Relaxed structures: Hf3Mo3C2N4

In Hf3Mo3C2N4, every Hf atom was replaced by Ti, Zr or Nb. Each began in the structure of Hf3Mo3C2N4, and the atoms and the lattice relaxed within its symmetry.

Hf3Mo3C2N4 (P-3m1), unstable to distortion according to a learned potential, relaxed in r2SCAN+D3(BJ)-ATM:
{"group": "P-3m1", "cell": {"a": 3.066, "c": 16.709}, "sites": [["C", "2d", "1/3", "2/3", 0.5883], ["Hf", "1b", 0, 0, 0.5], ["Hf", "2c", 0, 0, 0.3298], ["Mo", "1a", 0, 0, 0], ["Mo", "2c", 0, 0, 0.1616], ["N", "2d", "1/3", "2/3", 0.2433], ["N", "2d", "1/3", "2/3", 0.9195]]}

Ti3Mo3C2N4 (P-3m1), unstable to distortion according to a learned potential, relaxed in PBEsol:
{"group": "P-3m1", "cell": {"a": 2.908, "c": 16.304}, "sites": [["C", "2d", "1/3", "2/3", 0.5829], ["Mo", "1a", 0, 0, 0], ["Mo", "2c", 0, 0, 0.1706], ["N", "2d", "1/3", "2/3", 0.2549], ["N", "2d", "1/3", "2/3", 0.9155], ["Ti", "1b", 0, 0, 0.5], ["Ti", "2c", 0, 0, 0.3374]]}

Ti3Mo3C2N4 (P-3m1), unstable to distortion according to a learned potential, relaxed in r2SCAN+D3(BJ)-ATM:
{"group": "P-3m1", "cell": {"a": 2.93, "c": 16.294}, "sites": [["C", "2d", "1/3", "2/3", 0.5834], ["Mo", "1a", 0, 0, 0], ["Mo", "2c", 0, 0, 0.1709], ["N", "2d", "1/3", "2/3", 0.2556], ["N", "2d", "1/3", "2/3", 0.9155], ["Ti", "1b", 0, 0, 0.5], ["Ti", "2c", 0, 0, 0.3381]]}

Zr3Mo3C2N4 (P-3m1), unstable to distortion according to a learned potential, relaxed in PBEsol:
{"group": "P-3m1", "cell": {"a": 3.054, "c": 16.87}, "sites": [["C", "2d", "1/3", "2/3", 0.5889], ["Mo", "1a", 0, 0, 0], ["Mo", "2c", 0, 0, 0.1603], ["N", "2d", "1/3", "2/3", 0.2379], ["N", "2d", "1/3", "2/3", 0.9207], ["Zr", "1b", 0, 0, 0.5], ["Zr", "2c", 0, 0, 0.3284]]}

Zr3Mo3C2N4 (P-3m1), unstable to distortion according to a learned potential, relaxed in r2SCAN+D3(BJ)-ATM:
{"group": "P-3m1", "cell": {"a": 3.086, "c": 16.831}, "sites": [["C", "2d", "1/3", "2/3", 0.5896], ["Mo", "1a", 0, 0, 0], ["Mo", "2c", 0, 0, 0.1604], ["N", "2d", "1/3", "2/3", 0.2384], ["N", "2d", "1/3", "2/3", 0.9205], ["Zr", "1b", 0, 0, 0.5], ["Zr", "2c", 0, 0, 0.3284]]}

Nb3Mo3C2N4 (P-3m1), unstable to distortion according to a learned potential, relaxed in PBEsol:
{"group": "P-3m1", "cell": {"a": 2.916, "c": 17.085}, "sites": [["C", "2d", "1/3", "2/3", 0.5864], ["Mo", "1a", 0, 0, 0], ["Mo", "2c", 0, 0, 0.1624], ["N", "2d", "1/3", "2/3", 0.2427], ["N", "2d", "1/3", "2/3", 0.919], ["Nb", "1b", 0, 0, 0.5], ["Nb", "2c", 0, 0, 0.33]]}

Nb3Mo3C2N4 (P-3m1), unstable to distortion according to a learned potential, relaxed in r2SCAN+D3(BJ)-ATM:
{"group": "P-3m1", "cell": {"a": 2.937, "c": 17.085}, "sites": [["C", "2d", "1/3", "2/3", 0.5863], ["Mo", "1a", 0, 0, 0], ["Mo", "2c", 0, 0, 0.1626], ["N", "2d", "1/3", "2/3", 0.2435], ["N", "2d", "1/3", "2/3", 0.9189], ["Nb", "1b", 0, 0, 0.5], ["Nb", "2c", 0, 0, 0.3306]]}

Ti3Mo3C2N4 (P-3m1), held on the lattice of Hf3Mo3C2N4, relaxed in r2SCAN:
{"group": "P-3m1", "cell": {"a": 3.073, "c": 16.73}, "sites": [["C", "2d", "1/3", "2/3", 0.585], ["Mo", "1a", 0, 0, 0], ["Mo", "2c", 0, 0, 0.1701], ["N", "2d", "1/3", "2/3", 0.2524], ["N", "2d", "1/3", "2/3", 0.9166], ["Ti", "1b", 0, 0, 0.5], ["Ti", "2c", 0, 0, 0.3379]]}

Ti3Mo3C2N4 (P-3m1), held on the lattice of Hf3Mo3C2N4, relaxed in PBEsol:
{"group": "P-3m1", "cell": {"a": 3.039, "c": 16.745}, "sites": [["C", "2d", "1/3", "2/3", 0.5843], ["Mo", "1a", 0, 0, 0], ["Mo", "2c", 0, 0, 0.1699], ["N", "2d", "1/3", "2/3", 0.2519], ["N", "2d", "1/3", "2/3", 0.9167], ["Ti", "1b", 0, 0, 0.5], ["Ti", "2c", 0, 0, 0.3375]]}

Ti3Mo3C2N4 (P-3m1), held on the lattice of Hf3Mo3C2N4, relaxed in r2SCAN+D3(BJ)-ATM:
{"group": "P-3m1", "cell": {"a": 3.066, "c": 16.708}, "sites": [["C", "2d", "1/3", "2/3", 0.5849], ["Mo", "1a", 0, 0, 0], ["Mo", "2c", 0, 0, 0.1701], ["N", "2d", "1/3", "2/3", 0.2526], ["N", "2d", "1/3", "2/3", 0.9166], ["Ti", "1b", 0, 0, 0.5], ["Ti", "2c", 0, 0, 0.3379]]}
